Ti3GaC (Cmcm)

The starting structure is a calculated one from the Open Quantum Materials Database.

Method
Our DFT code relaxed the cell in r2SCAN, with our DFT code's soft PAW datasets, plane waves to 500 eV, Gaussian smearing of 0.1 eV. A copy was also relaxed with the hybrid HSE06 (our DFT code), PBEsol (our DFT code) and the machine-learned potential SevenNet-l3i5.

Computing times, on virtual CPUs of a shared AMD EPYC server
Method | k-points | One run
r2SCAN (our DFT code) | 10×10×4 | 70 s on 1 CPU
r2SCAN (VASP) | 10×10×4 | not given
PBEsol (our DFT code) | 10×10×4 | 56 s on 1 CPU
r2SCAN+D3(BJ)-ATM (our DFT code) | 10×10×4 | 54 s on 1 CPU
TM (VASP) | 10×10×4 | not given
HISS (our DFT code) | 10×10×4 | 63 s on 8 CPUs
HSE06 (our DFT code) | 10×10×4 | 68 s on 8 CPUs
SevenNet-l3i5 | n/a | under 1 s on 1 CPU
One run is the wall time to compute the 10-atom cell from scratch, at fixed geometry with those k-points, plus any analysis of its bands, orbitals and charges, which differs between methods.

The formation energy's elemental references include diamond-cubic C. HSE06 tends to make a metal's bands too wide and its moments too large, so a GGA is often nearer to measurement. The density of states is a broadened average over interpolated bands, and can be 20% or more from the value at the Fermi level itself.

Structure
data_Ti3GaC
_symmetry_space_group_name_H-M 'Cmcm'
_symmetry_Int_Tables_number 63
_cell_length_a 3.133
_cell_length_b 10.672
_cell_length_c 8.402
_cell_angle_alpha 90
_cell_angle_beta 90
_cell_angle_gamma 90
loop_
_atom_site_label
_atom_site_fract_x
_atom_site_fract_y
_atom_site_fract_z
C1 0 0 0
Ti1 0 0.0398 0.75
Ti2 0 0.6278 0.0406
Ga1 0 0.251 0.25

Properties
Property | Method and value
Formation energy (eV/atom) | r2SCAN gives −0.791, HSE06 gives −0.786, PBEsol gives −0.735, SevenNet-l3i5 gives −0.686
Volume per atom (Å³) | r2SCAN gives 14.05, HSE06 gives 13.90, PBEsol gives 13.75, SevenNet-l3i5 gives 14.31
Bulk modulus (GPa) | SevenNet-l3i5 gives 114
Density of states within 0.4 eV of E_F (states/eV per atom) | r2SCAN gives 0.61, HSE06 gives 0.46, PBEsol gives 0.68

It has no band gap in r2SCAN, and the states at the Fermi level are mainly Ti d. It has none in HISS or HSE06 either.

Stability
At 0 K, PBEsol finds no imaginary vibration at the zone centre.